CuBa2Fe2N3 (C2/c)

This crystal was modelled from LiBa2Fe2N3 (C2/c) by replacing Li by Cu.

How was it computed?
The geometry is from HSE06 (VASP, 520 eV cutoff) under symmetry constraints. Values from r2SCAN (VASP) and the machine-learned potential MACE-MPA-0 follow a separate relaxation.

Computing times, on virtual CPUs of a shared Intel Xeon server
Method | k-points | One run
HSE06 (VASP) | 2×2×2 | not given
r2SCAN (VASP) | 5×5×5 | not given
MACE-MPA-0 | n/a | under 1 s on 1 CPU
PBEsol+DMFT (w2dynamics) | 6×6×6 | 11 min on 16 CPUs
One run is the wall time to compute the 16-atom cell from scratch, at fixed geometry with those k-points, plus any analysis of its bands, orbitals and charges, which differs between methods. Semilocal runs correct the energies, forces and stresses of HSE06 (VASP) for a coarse k-mesh, and a single run's time leaves them out. DMFT's k-points and times are for primitive cells, which can have fewer atoms, and one run covers its bands and all the iterations of its loop.

The HSE06 k-mesh is coarse, which can put its gap about 0.1 eV off. Bulk CuBa2Fe2N3 was computed with one antiparallel order, which can lower its symmetry. At its relaxed geometry under PBEsol, the parallel order ends about 130 meV per magnetic atom higher, and no other order was tried. That test may not hold for HSE06, which finds much larger moments.

Where are the atoms?
{"space_group": "C2/c (No. 15)", "abc_angstrom": [7.091, 11.8, 6.755], "angles": [90, 93.5, 90], "sites": [["Cu", "4e", 0, 0.1675, 0.75], ["N", "4e", 0, 0.4056, 0.25], ["N", "8f", 0.1277, 0.1452, 0.0005], ["Fe", "8f", 0.1355, 0.2994, 0.1046], ["Ba", "8f", 0.2474, 0.0722, 0.3945]]}

What does the calculation predict?
Property | Method and value
Band gap (eV) | HSE06 gives 1.71, r2SCAN gives 0.60
Formation energy (eV/atom) | HSE06 gives −0.554, r2SCAN gives −0.604, MACE-MPA-0 gives −0.406
Volume per atom (Å³) | HSE06 gives 17.63, r2SCAN gives 17.23, MACE-MPA-0 gives 17.11
Bulk modulus (GPa) | MACE-MPA-0 gives 62

PBEsol in the program VASP disagrees on the band gap, giving 0.00 eV. Dynamical mean-field theory (PBEsol+DMFT in w2dynamics; U = 7.2 eV and J = 0.82 eV on Fe d; a static U of 6 eV on N p) describes the paramagnet at 600 K. Such results depend on U and J, and some true Mott insulators stay metals. The paramagnet is a bad metal, in which d electrons of Fe scatter too strongly to form quasiparticles, so it has no mass enhancement. It has unscreened d moments of up to 3.2 μB.

What is known of its stability?
At 0 K, MACE-MPA-0 finds no imaginary vibration at the zone centre.